Relaxed structures: Ga4Al3P3Sb4

In Ga4Al3P3Sb4, every P atom was replaced by N or As. Each began in the structure of Ga4Al3P3Sb4, and the atoms and the lattice relaxed within its symmetry.

Ga4Al3P3Sb4 (R3m), relaxed in SOGGA11 (VASP):
{"group": "R3m", "cell": {"a": 4.144, "c": 71.273}, "sites": [["Al", "3a", 0, 0, 0.2899], ["Al", "3a", 0, 0, 0.4257], ["Al", "3a", 0, 0, 0.853], ["Ga", "3a", 0, 0, 0.1442], ["Ga", "3a", 0, 0, 0.5713], ["Ga", "3a", 0, 0, 0.717], ["Ga", "3a", 0, 0, 0.9985], ["P", "3a", 0, 0, 0.3925], ["P", "3a", 0, 0, 0.82], ["P", "3a", 0, 0, 0.9651], ["Sb", "3a", 0, 0, 0.1068], ["Sb", "3a", 0, 0, 0.2523], ["Sb", "3a", 0, 0, 0.5343], ["Sb", "3a", 0, 0, 0.6795]]}

Ga4Al3P3Sb4 (R3m), relaxed in HSEsol (our DFT code):
{"group": "R3m", "cell": {"a": 4.111, "c": 70.725}, "sites": [["Al", "3a", 0, 0, 0.2892], ["Al", "3a", 0, 0, 0.426], ["Al", "3a", 0, 0, 0.8538], ["Ga", "3a", 0, 0, 0.144], ["Ga", "3a", 0, 0, 0.5714], ["Ga", "3a", 0, 0, 0.7162], ["Ga", "3a", 0, 0, 0.9987], ["P", "3a", 0, 0, 0.3926], ["P", "3a", 0, 0, 0.8204], ["P", "3a", 0, 0, 0.9654], ["Sb", "3a", 0, 0, 0.1069], ["Sb", "3a", 0, 0, 0.2518], ["Sb", "3a", 0, 0, 0.5346], ["Sb", "3a", 0, 0, 0.6791]]}

Ga4Al3N3Sb4 (R3m), unstable to distortion according to a learned potential, relaxed in PBEsol (our DFT code):
{"group": "R3m", "cell": {"a": 3.727, "c": 69.664}, "sites": [["Al", "3a", 0, 0, 0.1548], ["Al", "3a", 0, 0, 0.5798], ["Al", "3a", 0, 0, 0.7044], ["Ga", "3a", 0, 0, 0.0047], ["Ga", "3a", 0, 0, 0.2792], ["Ga", "3a", 0, 0, 0.4299], ["Ga", "3a", 0, 0, 0.8543], ["N", "3a", 0, 0, 0.0328], ["N", "3a", 0, 0, 0.1813], ["N", "3a", 0, 0, 0.6066], ["Sb", "3a", 0, 0, 0.3182], ["Sb", "3a", 0, 0, 0.4675], ["Sb", "3a", 0, 0, 0.7436], ["Sb", "3a", 0, 0, 0.8928]]}

Ga4Al3N3Sb4 (R3m), unstable to distortion according to a learned potential, relaxed in HSEsol (our DFT code):
{"group": "R3m", "cell": {"a": 3.767, "c": 67.911}, "sites": [["Al", "3a", 0, 0, 0.1532], ["Al", "3a", 0, 0, 0.5793], ["Al", "3a", 0, 0, 0.7058], ["Ga", "3a", 0, 0, 0.0048], ["Ga", "3a", 0, 0, 0.2793], ["Ga", "3a", 0, 0, 0.4296], ["Ga", "3a", 0, 0, 0.854], ["N", "3a", 0, 0, 0.0332], ["N", "3a", 0, 0, 0.1804], ["N", "3a", 0, 0, 0.6066], ["Sb", "3a", 0, 0, 0.319], ["Sb", "3a", 0, 0, 0.4671], ["Sb", "3a", 0, 0, 0.7449], ["Sb", "3a", 0, 0, 0.8928]]}

Ga4Al3As3Sb4 (R3m), relaxed in SOGGA11 (VASP):
{"group": "R3m", "cell": {"a": 4.21, "c": 72.179}, "sites": [["Al", "3a", 0, 0, 0.1455], ["Al", "3a", 0, 0, 0.5732], ["Al", "3a", 0, 0, 0.7115], ["As", "3a", 0, 0, 0.0355], ["As", "3a", 0, 0, 0.1794], ["As", "3a", 0, 0, 0.6073], ["Ga", "3a", 0, 0, 0.0013], ["Ga", "3a", 0, 0, 0.2841], ["Ga", "3a", 0, 0, 0.4286], ["Ga", "3a", 0, 0, 0.856], ["Sb", "3a", 0, 0, 0.3211], ["Sb", "3a", 0, 0, 0.4652], ["Sb", "3a", 0, 0, 0.7485], ["Sb", "3a", 0, 0, 0.8929]]}

Ga4Al3As3Sb4 (R3m), relaxed in r2SCAN+D3(BJ) (our DFT code):
{"group": "R3m", "cell": {"a": 4.19, "c": 71.843}, "sites": [["Al", "3a", 0, 0, 0.2883], ["Al", "3a", 0, 0, 0.4268], ["Al", "3a", 0, 0, 0.8548], ["As", "3a", 0, 0, 0.3927], ["As", "3a", 0, 0, 0.8207], ["As", "3a", 0, 0, 0.965], ["Ga", "3a", 0, 0, 0.1436], ["Ga", "3a", 0, 0, 0.5714], ["Ga", "3a", 0, 0, 0.7156], ["Ga", "3a", 0, 0, 0.9992], ["Sb", "3a", 0, 0, 0.1069], ["Sb", "3a", 0, 0, 0.2513], ["Sb", "3a", 0, 0, 0.5349], ["Sb", "3a", 0, 0, 0.6789]]}

Ga4Al3As3Sb4 (R3m), relaxed in HSEsol (our DFT code):
{"group": "R3m", "cell": {"a": 4.176, "c": 71.666}, "sites": [["Al", "3a", 0, 0, 0.2882], ["Al", "3a", 0, 0, 0.4268], ["Al", "3a", 0, 0, 0.8549], ["As", "3a", 0, 0, 0.3926], ["As", "3a", 0, 0, 0.8207], ["As", "3a", 0, 0, 0.965], ["Ga", "3a", 0, 0, 0.1436], ["Ga", "3a", 0, 0, 0.5715], ["Ga", "3a", 0, 0, 0.7155], ["Ga", "3a", 0, 0, 0.9992], ["Sb", "3a", 0, 0, 0.1069], ["Sb", "3a", 0, 0, 0.2512], ["Sb", "3a", 0, 0, 0.535], ["Sb", "3a", 0, 0, 0.6789]]}

Ga4Al3As3Sb4 (R3m), held on the lattice of Ga4Al3P3Sb4, relaxed in HSEsol (our DFT code):
{"group": "R3m", "cell": {"a": 4.111, "c": 70.722}, "sites": [["Al", "3a", 0, 0, 0.2883], ["Al", "3a", 0, 0, 0.4267], ["Al", "3a", 0, 0, 0.8548], ["As", "3a", 0, 0, 0.3925], ["As", "3a", 0, 0, 0.8206], ["As", "3a", 0, 0, 0.965], ["Ga", "3a", 0, 0, 0.1436], ["Ga", "3a", 0, 0, 0.5715], ["Ga", "3a", 0, 0, 0.7156], ["Ga", "3a", 0, 0, 0.9991], ["Sb", "3a", 0, 0, 0.107], ["Sb", "3a", 0, 0, 0.2513], ["Sb", "3a", 0, 0, 0.535], ["Sb", "3a", 0, 0, 0.679]]}
